Relaxed structures: PtGaSi

Films of PtGaSi were cut with (100) or (101) faces. Each has the bulk's composition, and bare surfaces. Indices refer to the conventional cell of the ordered crystal (P4/nmm). The in-plane lattice was held at the bulk's, and all atoms relaxed.

The (100) surface of PtGaSi (P4/nmm), 10.3 Å film, relaxed in r2SCAN:
15
Lattice="4.1262 0 0 0 5.8616 0 0 0 21.2018" pbc="T T F"
Si 2.063 2.947 6.473
Ga 2.063 5.826 6.55
Pt 0 4.238 6.558
Si 0 2.918 8.53
Ga 0 0.028 8.555
Pt 2.063 1.643 8.561
Si 2.063 2.957 10.601
Pt 0 4.221 10.601
Ga 2.063 5.827 10.601
Ga 0 0.028 12.647
Pt 2.063 1.643 12.641
Si 0 2.918 12.672
Pt 0 4.238 14.644
Si 2.063 2.947 14.729
Ga 2.063 5.826 14.652

The (100) surface of PtGaSi (P4/nmm), 10.3 Å film, relaxed in PBEsol:
15
Lattice="4.1001 0 0 0 5.915 0 0 0 21.2018" pbc="T T F"
Si 2.05 3.007 6.502
Pt 0 4.278 6.554
Ga 2.05 5.852 6.582
Pt 2.05 1.653 8.531
Si 0 2.956 8.539
Ga 0 0.023 8.565
Si 2.05 2.95 10.601
Pt 0 4.265 10.601
Ga 2.05 5.891 10.601
Ga 0 0.023 12.637
Pt 2.05 1.653 12.671
Si 0 2.956 12.663
Pt 0 4.278 14.647
Ga 2.05 5.852 14.62
Si 2.05 3.007 14.7
